Relaxed structures: VWCo2Si2

Films of VWCo2Si2 with (010) faces were cut to different thicknesses. Each has the bulk's composition, and bare surfaces. Indices refer to the conventional cell of the ordered crystal (Pmc21). The in-plane lattice was held at the bulk's, and all atoms relaxed.

The (010) surface of VWCo2Si2 (Pmc21), 6.8 Å film, relaxed in PBEsol:
12
Lattice="5.9722 0 0 0 3.5305 0 0 0 18.7591" pbc="T T F"
Si 4.705 0 6.609
V 2.85 1.765 6.741
Co 0.892 0 7.281
Co 5.053 1.765 8.06
Si 1.267 1.765 8.561
W 3.15 0 8.72
W 0.164 0 10.039
Si 4.253 1.765 10.198
Co 2.067 1.765 10.699
Co 3.878 0 11.478
V 5.836 1.765 12.018
Si 1.719 0 12.15

The (010) surface of VWCo2Si2 (Pmc21), 13.6 Å film, relaxed in PBEsol:
24
Lattice="5.9722 0 0 0 3.5305 0 0 0 25.5724" pbc="T T F"
Si 4.714 0 6.624
V 2.899 1.765 6.752
Co 0.894 0 7.276
Co 5.061 1.765 8.08
Si 1.291 1.765 8.528
W 3.175 0 8.746
W 0.129 0 9.93
Si 4.308 1.765 10.255
Co 2.094 1.765 10.676
Co 3.829 0 11.504
Si 1.62 0 11.974
V 5.818 1.765 12.257
V 2.832 1.765 13.315
Si 4.607 0 13.599
Co 0.843 0 14.068
Co 5.08 1.765 14.897
Si 1.322 1.765 15.317
W 3.115 0 15.643
W 0.189 0 16.827
Si 4.278 1.765 17.044
Co 2.075 1.765 17.493
Co 3.881 0 18.296
V 5.885 1.765 18.82
Si 1.727 0 18.949

The (010) surface of VWCo2Si2 (Pmc21), 20.4 Å film, relaxed in PBEsol:
36
Lattice="5.9722 0 0 0 3.5305 0 0 0 32.3858" pbc="T T F"
Si 4.72 0 6.623
V 2.906 1.765 6.753
Co 0.9 0 7.275
Co 5.067 1.765 8.078
Si 1.298 1.765 8.528
W 3.182 0 8.744
W 0.136 0 9.93
Si 4.316 1.765 10.253
Co 2.1 1.765 10.677
Co 3.838 0 11.502
Si 1.628 0 11.973
V 5.82 1.765 12.258
V 2.839 1.765 13.312
Si 4.601 0 13.596
Co 0.837 0 14.072
Co 5.087 1.765 14.896
Si 1.34 1.765 15.301
W 3.134 0 15.651
W 0.148 0 16.735
Si 4.327 1.765 17.084
Co 2.101 1.765 17.49
Co 3.823 0 18.314
Si 1.615 0 18.79
V 5.825 1.765 19.074
V 2.834 1.765 20.127
Si 4.614 0 20.412
Co 0.852 0 20.884
Co 5.086 1.765 21.709
Si 1.329 1.765 22.133
W 3.122 0 22.456
W 0.196 0 23.641
Si 4.284 1.765 23.858
Co 2.081 1.765 24.307
Co 3.886 0 25.11
V 5.892 1.765 25.633
Si 1.734 0 25.763
